Computed properties of Sc6SeS5 (C2/m)

The starting structure is a calculated one from the Alexandria database (agm006122089).

Our DFT code relaxed the cell in r2SCAN, with our DFT code's soft PAW datasets, plane waves to 500 eV, Gaussian smearing of 0.1 eV. That geometry also served for the hybrid HSE06 (our DFT code). A copy was also relaxed with PBEsol (our DFT code).

Computing times, on virtual CPUs of a shared Intel Xeon server
Method | k-points | One run
r2SCAN (our DFT code) | 6×6×5 | 2.3 min on 1 CPU
PBEsol (our DFT code) | 6×6×5 | 94 s on 1 CPU
r2SCAN+SOC (our DFT code) | 6×6×5 | 89 s on 4 CPUs
HSE06 (our DFT code) | 6×6×5 | 96 s on 6 CPUs
One run is the wall time to compute the 12-atom cell from scratch, at fixed geometry with those k-points, plus any analysis of its bands, orbitals and charges, which differs between methods.

The formation energy's elemental references include the S8 molecule. HSE06 tends to make a metal's bands too wide and its moments too large, so a GGA is often nearer to measurement. The density of states is a broadened average over interpolated bands, and can be 20% or more from the value at the Fermi level itself.

data_Sc6SeS5
_symmetry_space_group_name_H-M 'C2/m'
_symmetry_Int_Tables_number 12
_cell_length_a 6.431
_cell_length_b 11.142
_cell_length_c 6.442
_cell_angle_alpha 90
_cell_angle_beta 109.47
_cell_angle_gamma 90
loop_
_atom_site_label
_atom_site_fract_x
_atom_site_fract_y
_atom_site_fract_z
S1 0 0.5 0.5
S2 0 0.3329 0
S3 0 0.1628 0.5
Sc1 0.255 0 0.7349
Sc2 0.2607 0.1721 0.2674
Se1 0 0 0

At 0 K, PBEsol finds no imaginary vibration at the zone centre.

Formation energy (eV/atom): r2SCAN gives −2.094, PBEsol gives −1.965
Volume per atom (Å³): r2SCAN gives 18.14, PBEsol gives 17.49
Bulk modulus (GPa): PBEsol gives 105
Density of states within 0.4 eV of E_F (states/eV per atom): r2SCAN gives 0.51, HSE06 gives 0.40, PBEsol gives 0.50
Shear modulus (GPa): PBEsol gives 55
Debye temperature from elasticity (K): PBEsol gives 473

It has no band gap in r2SCAN, and the states at the Fermi level are mainly Sc d. It has none in HSE06 either. The machine-learned potential SevenNet-l3i5 disagrees on the shear modulus, giving 32 GPa. r2SCAN in the program GPAW has no result, as it didn't converge within the allowed steps.